Relaxed structures: Na3InSb2

In Na3InSb2, one Sb atom in 16 (site 3 of 4) was replaced by Ge or Sn. All runs used one cell of 48 atoms, in which the atoms and the lattice relaxed.

Na3InSb2 (P21/c), relaxed in r2SCAN (our DFT code):
{"group": "P2_1/c", "cell": {"a": 10.397, "b": 7.959, "c": 16.61, "beta": 92.64}, "sites": [["In", "4e", 0.1253, 0.6376, 0.0432], ["In", "4e", 0.3611, 0.6477, 0.2924], ["Na", "4e", 0.0701, 0.5323, 0.3921], ["Na", "4e", 0.129, 0.1532, 0.7023], ["Na", "4e", 0.1886, 0.0282, 0.3532], ["Na", "4e", 0.3228, 0.5137, 0.6378], ["Na", "4e", 0.383, 0.1524, 0.9531], ["Na", "4e", 0.4402, 0.0086, 0.6069], ["Sb", "4e", 0.1218, 0.7415, 0.2103], ["Sb", "4e", 0.1264, 0.2269, 0.5214], ["Sb", "4e", 0.3504, 0.7382, 0.4629], ["Sb", "4e", 0.4064, 0.2183, 0.7729]]}

Na3InSb2 (P21/c), relaxed in PBEsol (our DFT code):
{"group": "P2_1/c", "cell": {"a": 10.37, "b": 7.888, "c": 16.528, "beta": 92.83}, "sites": [["In", "4e", 0.1247, 0.6374, 0.0431], ["In", "4e", 0.3593, 0.6478, 0.2926], ["Na", "4e", 0.0705, 0.5327, 0.3918], ["Na", "4e", 0.1299, 0.1551, 0.7021], ["Na", "4e", 0.188, 0.0286, 0.3528], ["Na", "4e", 0.3228, 0.5139, 0.6375], ["Na", "4e", 0.3839, 0.1539, 0.9528], ["Na", "4e", 0.4395, 0.0097, 0.6066], ["Sb", "4e", 0.1202, 0.7419, 0.2099], ["Sb", "4e", 0.1272, 0.2284, 0.5209], ["Sb", "4e", 0.3491, 0.7381, 0.4632], ["Sb", "4e", 0.4083, 0.2183, 0.7723]]}

Na3InSb2 (P21/c), relaxed in N12 (VASP):
{"group": "P2_1/c", "cell": {"a": 10.376, "b": 7.894, "c": 16.589, "beta": 93.09}, "sites": [["In", "4e", 0.1225, 0.6348, 0.0421], ["In", "4e", 0.3573, 0.6481, 0.2924], ["Na", "4e", 0.0719, 0.5338, 0.3914], ["Na", "4e", 0.131, 0.1543, 0.702], ["Na", "4e", 0.1861, 0.0292, 0.3529], ["Na", "4e", 0.3249, 0.5164, 0.6381], ["Na", "4e", 0.3852, 0.1536, 0.9523], ["Na", "4e", 0.438, 0.0114, 0.6069], ["Sb", "4e", 0.1183, 0.742, 0.2085], ["Sb", "4e", 0.1288, 0.2306, 0.5215], ["Sb", "4e", 0.3476, 0.7394, 0.4626], ["Sb", "4e", 0.4096, 0.2191, 0.7725]]}

Na3InSb2 (P21/c), relaxed in r2SCAN+rVV10 (our DFT code):
{"group": "P2_1/c", "cell": {"a": 10.333, "b": 7.896, "c": 16.539, "beta": 92.8}, "sites": [["In", "4e", 0.125, 0.638, 0.0431], ["In", "4e", 0.3604, 0.6473, 0.2923], ["Na", "4e", 0.0704, 0.5318, 0.3917], ["Na", "4e", 0.1293, 0.1538, 0.7025], ["Na", "4e", 0.1873, 0.0287, 0.3529], ["Na", "4e", 0.3229, 0.5131, 0.6372], ["Na", "4e", 0.3835, 0.1534, 0.953], ["Na", "4e", 0.4385, 0.0096, 0.6066], ["Sb", "4e", 0.1203, 0.7426, 0.2101], ["Sb", "4e", 0.1276, 0.2285, 0.522], ["Sb", "4e", 0.3503, 0.7384, 0.4628], ["Sb", "4e", 0.4066, 0.2198, 0.7731]]}

Na3InSb2 (P21/c), relaxed in HSE06 (our DFT code):
{"group": "P2_1/c", "cell": {"a": 10.372, "b": 7.972, "c": 16.637, "beta": 92.61}, "sites": [["In", "4e", 0.1258, 0.6376, 0.0427], ["In", "4e", 0.3612, 0.649, 0.2918], ["Na", "4e", 0.0692, 0.5317, 0.392], ["Na", "4e", 0.1282, 0.154, 0.7023], ["Na", "4e", 0.1895, 0.0301, 0.3523], ["Na", "4e", 0.322, 0.5118, 0.6374], ["Na", "4e", 0.3833, 0.1523, 0.9533], ["Na", "4e", 0.4416, 0.0081, 0.6064], ["Sb", "4e", 0.1225, 0.7408, 0.2093], ["Sb", "4e", 0.1262, 0.2256, 0.5213], ["Sb", "4e", 0.3498, 0.7381, 0.462], ["Sb", "4e", 0.4071, 0.2161, 0.7731]]}

Na3InSb2 (P21/c), relaxed in r2SCANh (our DFT code):
{"group": "P2_1/c", "cell": {"a": 10.325, "b": 7.957, "c": 16.619, "beta": 92.68}, "sites": [["In", "4e", 0.1257, 0.6379, 0.0427], ["In", "4e", 0.3612, 0.6482, 0.2918], ["Na", "4e", 0.0698, 0.5313, 0.3922], ["Na", "4e", 0.1285, 0.1529, 0.7025], ["Na", "4e", 0.1882, 0.0291, 0.3527], ["Na", "4e", 0.3229, 0.5122, 0.6375], ["Na", "4e", 0.3831, 0.152, 0.9533], ["Na", "4e", 0.4394, 0.0086, 0.6066], ["Sb", "4e", 0.1218, 0.7413, 0.2092], ["Sb", "4e", 0.1268, 0.2261, 0.5221], ["Sb", "4e", 0.3504, 0.7384, 0.4618], ["Sb", "4e", 0.4067, 0.2174, 0.7737]]}

Ge substituting for Sb (site 3 of 4) in Na3InSb2 (P21/c), 1 in 16, spin-polarized, relaxed in r2SCAN (our DFT code):
48
Lattice="0.0102 -7.9332 -0.0082 -10.3672 0.0135 0.027 0.846 -0.0184 -16.5349" pbc="T T T"
Sb -8.224 -2.149 -16.149
Sb -2.823 -1.894 -15.925
Na -3.175 -6.725 -15.778
In -8.255 -5.05 -15.819
Na -5.065 -3.891 -14.782
Na 0.007 -0.268 -14.764
Na -6.288 -7.822 -14.261
Na -1.231 -4.201 -14.109
Na -8.361 -2.75 -13.163
In -3.072 -1.19 -13.1
Sb -8.448 -5.889 -13.042
Sb -3.551 -6.21 -12.779
Sb -5.536 -2.238 -12.004
In -6.009 -5.143 -11.695
Sb -0.654 -1.936 -11.734
Na -0.735 -6.734 -11.607
Na -7.873 -0.237 -10.667
Na -2.804 -3.873 -10.501
Na -4.007 -7.874 -10.012
Na -9.119 -4.221 -10.015
Na -5.913 -2.755 -9.015
In -0.84 -1.125 -8.958
Sb -6.253 -5.863 -8.856
Sb -0.869 -6.152 -8.609
Sb -8.631 -1.798 -7.88
Sb -3.219 -2.108 -7.614
In -8.661 -6.828 -7.514
Na -3.566 -5.206 -7.403
Na -0.378 -3.715 -6.457
Na -5.427 -0.081 -6.456
Na -6.686 -4.055 -5.945
Na -1.732 -7.728 -5.8
Na -8.774 -1.194 -4.883
Sb -8.84 -6.002 -4.758
In -3.553 -2.993 -4.782
Ge -3.948 -5.732 -4.524
Sb -5.946 -1.686 -3.752
In -6.277 -6.625 -3.503
Sb -1.102 -2.064 -3.491
Na -1.214 -5.214 -3.396
Na -8.303 -3.695 -2.432
Na -3.279 -0.112 -2.356
Na -9.497 -7.629 -1.793
Na -4.472 -4.058 -1.791
Na -6.365 -1.18 -0.793
In -1.265 -2.851 -0.73
Sb -6.72 -6.012 -0.612
Sb -1.312 -5.756 -0.38

Ge substituting for Sb (site 3 of 4) in Na3InSb2 (P21/c), 1 in 16, spin-polarized, relaxed in PBEsol (our DFT code):
48
Lattice="0.0106 -7.8644 -0.0079 -10.343 0.0139 0.0503 0.8814 -0.0176 -16.451" pbc="T T T"
Sb -8.157 -2.115 -16.052
Sb -2.767 -1.877 -15.845
Na -3.143 -6.652 -15.685
In -8.207 -5.003 -15.719
Na -5.03 -3.845 -14.7
Na 0.036 -0.27 -14.681
Na -6.243 -7.747 -14.176
Na -1.19 -4.169 -14.027
Na -8.305 -2.709 -13.076
Sb -8.42 -5.84 -12.96
In -3.019 -1.18 -13.033
Sb -3.534 -6.154 -12.695
Sb -5.476 -2.214 -11.939
Sb -0.613 -1.922 -11.666
In -5.988 -5.098 -11.619
Na -0.718 -6.659 -11.542
Na -7.84 -0.237 -10.6
Na -2.778 -3.835 -10.435
Na -3.966 -7.797 -9.945
Na -9.068 -4.189 -9.948
Na -5.869 -2.716 -8.957
In -0.813 -1.112 -8.906
Sb -6.229 -5.811 -8.793
Sb -0.854 -6.084 -8.554
Sb -8.584 -1.794 -7.827
Sb -3.178 -2.091 -7.567
In -8.625 -6.77 -7.46
Na -3.548 -5.174 -7.35
Na -0.365 -3.678 -6.417
Na -5.403 -0.084 -6.417
Na -6.648 -4.03 -5.9
Na -1.702 -7.657 -5.757
Na -8.734 -1.198 -4.841
Sb -8.827 -5.947 -4.721
In -3.516 -2.967 -4.749
Ge -3.947 -5.69 -4.478
Sb -5.905 -1.67 -3.732
In -6.278 -6.57 -3.466
Sb -1.075 -2.041 -3.463
Na -1.211 -5.183 -3.373
Na -8.284 -3.658 -2.407
Na -3.26 -0.107 -2.327
Na -9.471 -7.564 -1.769
Na -4.448 -4.038 -1.771
Na -6.34 -1.18 -0.782
In -1.253 -2.829 -0.718
Sb -6.72 -5.958 -0.591
Sb -1.316 -5.72 -0.369

Ge substituting for Sb (site 3 of 4) in Na3InSb2 (P21/c), 1 in 16, spin-polarized, relaxed in N12 (VASP):
48
Lattice="0.0105 -7.8671 -0.0073 -10.3573 0.0137 0.0728 0.9183 -0.0163 -16.5081" pbc="T T T"
Sb -8.121 -2.096 -16.082
Sb -2.727 -1.889 -15.884
In -8.208 -4.984 -15.769
Na -3.126 -6.656 -15.723
Na -5.019 -3.832 -14.729
Na 0.053 -0.278 -14.723
Na -6.204 -7.727 -14.195
Na -1.142 -4.173 -14.075
Na -8.276 -2.716 -13.109
In -2.978 -1.181 -13.066
Sb -8.423 -5.841 -13.004
Sb -3.524 -6.144 -12.731
Sb -5.447 -2.202 -11.961
Sb -0.571 -1.919 -11.686
Na -0.706 -6.661 -11.575
In -5.989 -5.095 -11.649
Na -7.845 -0.241 -10.615
Na -2.773 -3.815 -10.472
Na -3.931 -7.783 -9.972
Na -9.043 -4.197 -9.969
Na -5.843 -2.718 -8.975
In -0.769 -1.091 -8.922
Sb -6.229 -5.824 -8.818
Sb -0.85 -6.067 -8.589
Sb -8.563 -1.814 -7.828
Sb -3.147 -2.077 -7.579
In -8.64 -6.793 -7.486
Na -3.544 -5.17 -7.361
Na -0.369 -3.668 -6.431
Na -5.398 -0.092 -6.415
Na -6.615 -4.069 -5.894
Na -1.662 -7.653 -5.773
In -3.49 -2.962 -4.754
Na -8.722 -1.201 -4.845
Sb -8.857 -5.953 -4.744
Ge -3.965 -5.704 -4.488
Sb -5.896 -1.685 -3.73
In -6.312 -6.573 -3.462
Na -1.223 -5.171 -3.383
Sb -1.051 -2.036 -3.447
Na -8.313 -3.663 -2.396
Na -3.273 -0.118 -2.33
Na -9.465 -7.557 -1.77
Na -4.437 -4.063 -1.776
Na -6.338 -1.181 -0.779
In -1.235 -2.849 -0.7
Sb -6.745 -5.95 -0.578
Sb -1.333 -5.741 -0.378

Ge substituting for Sb (site 3 of 4) in Na3InSb2 (P21/c), 1 in 16, spin-polarized, relaxed in r2SCAN+rVV10 (our DFT code):
48
Lattice="0.0102 -7.8699 -0.0075 -10.3065 0.0135 0.0409 0.8635 -0.0169 -16.466" pbc="T T T"
Sb -8.144 -2.118 -16.06
Sb -2.785 -1.881 -15.853
Na -3.14 -6.661 -15.705
In -8.188 -5.012 -15.744
Na -5.033 -3.851 -14.715
Na 0.022 -0.262 -14.693
Na -6.228 -7.762 -14.199
Na -1.189 -4.171 -14.045
Na -8.292 -2.721 -13.092
Sb -8.394 -5.85 -12.98
In -3.03 -1.177 -13.041
Sb -3.514 -6.147 -12.724
Sb -5.486 -2.206 -11.941
Sb -0.622 -1.928 -11.679
Na -0.718 -6.673 -11.56
In -5.965 -5.098 -11.637
Na -7.828 -0.238 -10.614
Na -2.778 -3.845 -10.444
Na -3.952 -7.802 -9.96
Na -9.046 -4.183 -9.968
Na -5.862 -2.723 -8.969
In -0.82 -1.117 -8.916
Sb -6.204 -5.818 -8.811
Sb -0.862 -6.087 -8.58
Sb -8.56 -1.797 -7.826
Sb -3.19 -2.087 -7.574
In -8.603 -6.771 -7.472
Na -3.539 -5.173 -7.363
Na -0.373 -3.688 -6.423
Na -5.402 -0.085 -6.423
Na -6.635 -4.02 -5.919
Na -1.7 -7.659 -5.768
In -3.519 -2.971 -4.756
Na -8.714 -1.191 -4.848
Sb -8.795 -5.946 -4.729
Ge -3.918 -5.698 -4.502
Sb -5.906 -1.683 -3.724
In -6.242 -6.575 -3.478
Sb -1.077 -2.038 -3.471
Na -1.203 -5.178 -3.384
Na -8.264 -3.662 -2.414
Na -3.255 -0.103 -2.33
Na -9.436 -7.576 -1.782
Na -4.426 -4.034 -1.775
Na -6.322 -1.18 -0.781
In -1.254 -2.827 -0.722
Sb -6.68 -5.962 -0.602
Sb -1.314 -5.726 -0.387

Ge substituting for Sb (site 3 of 4) in Na3InSb2 (P21/c), 1 in 16, spin-polarized, relaxed in HSE06 (our DFT code) (doubtful):
48
Lattice="0.0213 -7.9824 -0.0098 -10.3427 0.0282 0.0221 0.8361 -0.0231 -16.553" pbc="T T T"
Sb -8.209 -2.173 -16.18
In -8.234 -5.067 -15.858
Sb -2.806 -1.903 -15.92
Na -3.161 -6.775 -15.791
Na -5.027 -3.926 -14.8
Na 0.024 -0.267 -14.788
Na -6.274 -7.883 -14.276
Na -1.247 -4.243 -14.116
Na -8.348 -2.763 -13.188
Sb -8.406 -5.91 -13.085
In -3.062 -1.199 -13.095
Sb -3.544 -6.27 -12.792
Sb -5.513 -2.272 -12.025
In -5.985 -5.179 -11.71
Sb -0.653 -1.94 -11.729
Na -0.715 -6.777 -11.624
Na -7.839 -0.247 -10.698
Na -2.775 -3.915 -10.523
Na -4.017 -7.921 -10.016
Na -9.113 -4.234 -10.031
Na -5.899 -2.792 -9.045
In -0.837 -1.127 -8.962
Sb -6.244 -5.893 -8.863
Sb -0.863 -6.213 -8.619
Sb -8.603 -1.784 -7.89
Sb -3.218 -2.123 -7.624
In -8.642 -6.867 -7.534
Na -3.541 -5.219 -7.444
Na -0.358 -3.746 -6.479
Na -5.499 -0.156 -6.529
Na -6.75 -3.985 -5.988
Na -1.739 -7.784 -5.803
Na -8.774 -1.175 -4.883
Sb -8.773 -6.03 -4.786
In -3.551 -2.961 -4.799
Ge -3.93 -5.713 -4.512
Sb -5.928 -1.66 -3.746
In -6.273 -6.669 -3.489
Sb -1.111 -2.096 -3.49
Na -1.129 -5.237 -3.416
Na -8.252 -3.691 -2.449
Na -3.246 -0.15 -2.31
Na -9.471 -7.668 -1.795
Na -4.512 -3.992 -1.749
Na -6.346 -1.16 -0.773
In -1.262 -2.88 -0.725
Sb -6.683 -6.042 -0.628
Sb -1.308 -5.78 -0.403

Sn substituting for Sb (site 3 of 4) in Na3InSb2 (P21/c), 1 in 16, spin-polarized, relaxed in r2SCAN (our DFT code):
48
Lattice="0.0143 -8.0037 -0.0043 -10.4096 0.0189 0.0354 0.8631 -0.0107 -16.5281" pbc="T T T"
Sb -8.253 -2.178 -16.137
Sb -2.823 -1.9 -15.906
Na -3.177 -6.788 -15.757
In -8.285 -5.08 -15.791
Na 0.034 -0.273 -14.76
Na -5.062 -3.921 -14.748
Na -6.305 -7.875 -14.219
Na -1.244 -4.222 -14.101
Na -8.372 -2.776 -13.148
In -3.075 -1.175 -13.083
Sb -8.444 -5.919 -13.005
Sb -3.555 -6.259 -12.759
Sb -5.537 -2.253 -11.995
Sb -0.637 -1.927 -11.752
In -6.005 -5.17 -11.663
Na -0.715 -6.789 -11.624
Na -7.875 -0.22 -10.653
Na -2.779 -3.877 -10.549
Na -4.031 -7.934 -10.003
Na -9.14 -4.247 -10.01
Na -5.927 -2.797 -9.012
In -0.814 -1.1 -8.983
Sb -6.261 -5.904 -8.812
Sb -0.827 -6.201 -8.635
Sb -8.653 -1.794 -7.873
Sb -3.205 -2.109 -7.655
In -8.684 -6.89 -7.511
Na -3.52 -5.202 -7.512
Na -0.374 -3.743 -6.482
Na -5.515 -0.173 -6.505
Na -6.792 -4.057 -5.94
Na -1.613 -7.808 -5.827
Na -8.81 -1.19 -4.866
Sb -8.898 -6.062 -4.763
In -3.536 -2.893 -4.818
Sn -3.955 -5.791 -4.503
Sb -5.986 -1.719 -3.726
Sb -1.084 -2.085 -3.476
In -6.437 -6.781 -3.427
Na -1.103 -5.212 -3.359
Na -8.308 -3.738 -2.411
Na -3.266 -0.206 -2.277
Na -9.58 -7.715 -1.754
Na -4.574 -4.002 -1.727
Na -6.41 -1.167 -0.755
In -1.277 -2.896 -0.714
Sb -6.757 -6.072 -0.576
Sb -1.328 -5.802 -0.365

Sn substituting for Sb (site 3 of 4) in Na3InSb2 (P21/c), 1 in 16, spin-polarized, relaxed in PBEsol (our DFT code) (doubtful):
48
Lattice="0.0065 -7.8982 -0.0051 -10.3766 0.0086 0.0637 0.9055 -0.0114 -16.4819" pbc="T T T"
Sb -8.166 -2.139 -16.064
Sb -2.76 -1.883 -15.864
Na -3.151 -6.681 -15.701
In -8.238 -5.028 -15.713
Na -5.037 -3.853 -14.708
Na 0.061 -0.273 -14.707
Na -6.267 -7.775 -14.175
Na -1.192 -4.18 -14.046
Na -8.316 -2.725 -13.085
In -3.022 -1.171 -13.053
Sb -8.44 -5.857 -12.953
Sb -3.545 -6.177 -12.708
Sb -5.477 -2.226 -11.952
Sb -0.604 -1.915 -11.705
Na -0.713 -6.685 -11.579
In -5.998 -5.116 -11.626
Na -7.847 -0.231 -10.61
Na -2.765 -3.831 -10.492
Na -3.981 -7.834 -9.966
Na -9.081 -4.203 -9.966
Na -5.874 -2.737 -8.965
In -0.789 -1.095 -8.948
Sb -6.231 -5.835 -8.798
Sb -0.812 -6.101 -8.599
Sb -8.601 -1.799 -7.835
Sb -3.153 -2.089 -7.609
In -8.632 -6.802 -7.472
Na -3.517 -5.176 -7.457
Na -5.429 -0.128 -6.451
Na -0.368 -3.692 -6.444
Na -6.695 -4.062 -5.898
Na -1.598 -7.686 -5.794
In -3.474 -2.87 -4.775
Na -8.743 -1.212 -4.839
Sb -8.894 -5.988 -4.734
Sn -3.962 -5.743 -4.491
Sb -5.92 -1.704 -3.723
In -6.415 -6.674 -3.398
Sb -1.036 -2.031 -3.442
Na -1.146 -5.165 -3.336
Na -8.291 -3.689 -2.39
Na -3.24 -0.155 -2.264
Na -9.54 -7.616 -1.732
Na -4.507 -4.03 -1.734
Na -6.372 -1.182 -0.762
In -1.26 -2.848 -0.702
Sb -6.774 -5.99 -0.546
Sb -1.339 -5.742 -0.348

Sn substituting for Sb (site 3 of 4) in Na3InSb2 (P21/c), 1 in 16, spin-polarized, relaxed in N12 (VASP) (doubtful):
48
Lattice="0.0052 -7.8983 -0.0049 -10.3904 0.0069 0.0893 0.9471 -0.0107 -16.5373" pbc="T T T"
Sb -8.124 -2.12 -16.087
Sb -2.716 -1.894 -15.902
In -8.239 -5.007 -15.757
Na -3.133 -6.683 -15.737
Na -5.024 -3.835 -14.734
Na 0.08 -0.28 -14.749
Na -6.225 -7.752 -14.192
Na -1.136 -4.18 -14.09
Na -8.28 -2.729 -13.108
In -2.975 -1.172 -13.087
Sb -8.444 -5.857 -12.993
Sb -3.534 -6.166 -12.744
Sb -5.441 -2.213 -11.971
In -5.998 -5.114 -11.653
Sb -0.556 -1.912 -11.724
Na -0.702 -6.687 -11.613
Na -7.852 -0.234 -10.622
Na -2.76 -3.806 -10.531
Na -3.948 -7.816 -9.995
Na -9.051 -4.212 -9.983
Na -5.845 -2.74 -8.985
In -0.741 -1.073 -8.964
Sb -6.232 -5.845 -8.818
Sb -0.807 -6.08 -8.634
Sb -8.577 -1.818 -7.829
Sb -3.117 -2.075 -7.624
In -8.648 -6.824 -7.492
Na -3.513 -5.171 -7.465
Na -0.367 -3.68 -6.456
Na -5.434 -0.149 -6.457
Na -6.661 -4.099 -5.89
Na -1.555 -7.683 -5.813
Sb -8.926 -5.991 -4.755
In -3.434 -2.865 -4.783
Na -8.719 -1.213 -4.834
Sn -3.978 -5.769 -4.495
Sb -5.897 -1.723 -3.719
In -6.457 -6.68 -3.387
Sb -1.001 -2.03 -3.426
Na -1.157 -5.162 -3.341
Na -8.317 -3.693 -2.376
Na -3.252 -0.174 -2.264
Na -9.54 -7.607 -1.719
Na -4.497 -4.057 -1.737
Na -6.372 -1.18 -0.761
In -1.241 -2.865 -0.686
Sb -6.805 -5.98 -0.53
Sb -1.363 -5.757 -0.355

Sn substituting for Sb (site 3 of 4) in Na3InSb2 (P21/c), 1 in 16, spin-polarized, relaxed in r2SCAN+rVV10 (our DFT code):
48
Lattice="0.013 -7.9412 -0.0034 -10.3459 0.0172 0.0521 0.8846 -0.0088 -16.4574" pbc="T T T"
Sb -8.166 -2.149 -16.045
Sb -2.781 -1.887 -15.831
Na -3.14 -6.728 -15.68
In -8.217 -5.043 -15.713
Na -5.027 -3.881 -14.679
Na 0.054 -0.263 -14.689
Na -6.244 -7.819 -14.155
Na -1.2 -4.192 -14.032
Na -8.298 -2.748 -13.073
In -3.028 -1.161 -13.021
Sb -8.388 -5.88 -12.941
Sb -3.515 -6.196 -12.701
Sb -5.483 -2.221 -11.929
Sb -0.6 -1.919 -11.694
Na -0.695 -6.73 -11.576
In -5.958 -5.123 -11.603
Na -7.823 -0.222 -10.599
Na -2.745 -3.852 -10.487
Na -9.065 -4.207 -9.957
Na -3.972 -7.86 -9.948
Na -5.871 -2.766 -8.964
In -0.789 -1.093 -8.938
Sb -6.211 -5.859 -8.766
Sb -0.821 -6.137 -8.605
Sb -8.573 -1.794 -7.814
Sb -3.171 -2.089 -7.614
In -8.623 -6.835 -7.466
Na -3.493 -5.167 -7.467
Na -5.486 -0.176 -6.471
Na -0.364 -3.719 -6.447
Na -6.735 -4.026 -5.909
Na -1.581 -7.741 -5.795
In -3.498 -2.872 -4.79
Na -8.746 -1.188 -4.827
Sb -8.851 -6.01 -4.73
Sn -3.925 -5.759 -4.482
Sb -5.94 -1.719 -3.696
Sb -1.057 -2.059 -3.454
In -6.398 -6.733 -3.401
Na -1.098 -5.174 -3.347
Na -8.267 -3.708 -2.391
Na -3.241 -0.194 -2.253
Na -9.517 -7.661 -1.738
Na -4.522 -3.989 -1.71
In -1.267 -2.871 -0.705
Na -6.365 -1.17 -0.743
Sb -6.719 -6.027 -0.563
Sb -1.337 -5.771 -0.372

Sn substituting for Sb (site 3 of 4) in Na3InSb2 (P21/c), 1 in 16, spin-polarized, relaxed in HSE06 (our DFT code):
48
Lattice="0.0147 -8.0145 -0.0051 -10.3818 0.0195 0.0375 0.864 -0.0125 -16.5745" pbc="T T T"
Sb -8.225 -2.195 -16.181
Sb -2.803 -1.906 -15.933
Na -3.17 -6.798 -15.8
In -8.264 -5.092 -15.838
Na -5.034 -3.933 -14.797
Na 0.05 -0.269 -14.801
Na -6.297 -7.9 -14.267
Na -1.247 -4.246 -14.126
Na -8.358 -2.773 -13.185
Sb -8.421 -5.922 -13.062
In -3.066 -1.189 -13.109
Sb -3.554 -6.288 -12.797
Sb -5.514 -2.277 -12.027
Sb -0.642 -1.928 -11.764
Na -0.706 -6.794 -11.656
In -5.992 -5.191 -11.703
Na -7.846 -0.236 -10.697
Na -2.762 -3.901 -10.573
Na -4.033 -7.951 -10.022
Na -9.127 -4.249 -10.042
Na -5.906 -2.802 -9.038
In -0.815 -1.105 -8.999
Sb -6.25 -5.913 -8.854
Sb -0.82 -6.222 -8.662
Sb -8.626 -1.79 -7.894
Sb -3.19 -2.118 -7.663
In -8.654 -6.901 -7.539
Na -3.508 -5.214 -7.545
Na -0.365 -3.758 -6.502
Na -5.486 -0.174 -6.535
Na -6.788 -4.033 -5.969
Na -1.623 -7.803 -5.833
Na -8.791 -1.197 -4.879
Sb -8.854 -6.075 -4.792
In -3.52 -2.875 -4.821
Sn -3.948 -5.774 -4.523
Sb -5.955 -1.7 -3.732
Sb -1.081 -2.089 -3.467
In -6.414 -6.777 -3.429
Na -1.075 -5.221 -3.37
Na -8.268 -3.728 -2.427
Na -3.243 -0.191 -2.267
Na -9.563 -7.732 -1.76
Na -4.579 -4 -1.716
In -1.275 -2.9 -0.709
Na -6.388 -1.167 -0.75
Sb -6.747 -6.079 -0.586
Sb -1.33 -5.801 -0.372

Sn substituting for Sb (site 3 of 4) in Na3InSb2 (P21/c), 1 in 16, spin-polarized, relaxed in r2SCANh (our DFT code):
48
Lattice="0.0131 -7.9995 -0.005 -10.3332 0.0175 0.0419 0.867 -0.012 -16.5536" pbc="T T T"
Sb -8.177 -2.189 -16.145
Sb -2.791 -1.904 -15.908
Na -3.148 -6.79 -15.775
In -8.22 -5.086 -15.817
Na -5.026 -3.922 -14.772
Na 0.049 -0.264 -14.785
Na -6.254 -7.884 -14.245
Na -1.222 -4.231 -14.114
Na -8.311 -2.778 -13.16
In -3.047 -1.181 -13.091
Sb -8.384 -5.916 -13.045
Sb -3.529 -6.266 -12.788
Sb -5.489 -2.262 -11.999
In -5.961 -5.176 -11.685
Sb -0.629 -1.929 -11.747
Na -0.702 -6.791 -11.645
Na -7.818 -0.228 -10.673
Na -2.754 -3.891 -10.557
Na -3.989 -7.93 -10.01
Na -9.073 -4.24 -10.021
Na -5.878 -2.8 -9.024
In -0.808 -1.105 -8.986
Sb -6.214 -5.904 -8.844
Sb -0.82 -6.207 -8.663
Sb -8.579 -1.791 -7.867
Sb -3.18 -2.11 -7.647
In -8.614 -6.887 -7.525
Na -3.49 -5.199 -7.527
Na -0.365 -3.753 -6.496
Na -5.481 -0.175 -6.518
Na -6.743 -4.031 -5.956
Na -1.6 -7.799 -5.834
Na -8.745 -1.188 -4.864
Sb -8.814 -6.061 -4.781
In -3.503 -2.88 -4.813
Sn -3.919 -5.777 -4.526
Sb -5.931 -1.71 -3.715
Sb -1.071 -2.079 -3.462
In -6.377 -6.772 -3.421
Na -1.074 -5.2 -3.372
Na -8.241 -3.731 -2.413
Na -3.237 -0.193 -2.266
Na -9.514 -7.72 -1.751
Na -4.529 -4.005 -1.718
In -1.269 -2.891 -0.709
Na -6.36 -1.167 -0.748
Sb -6.709 -6.069 -0.586
Sb -1.332 -5.793 -0.385
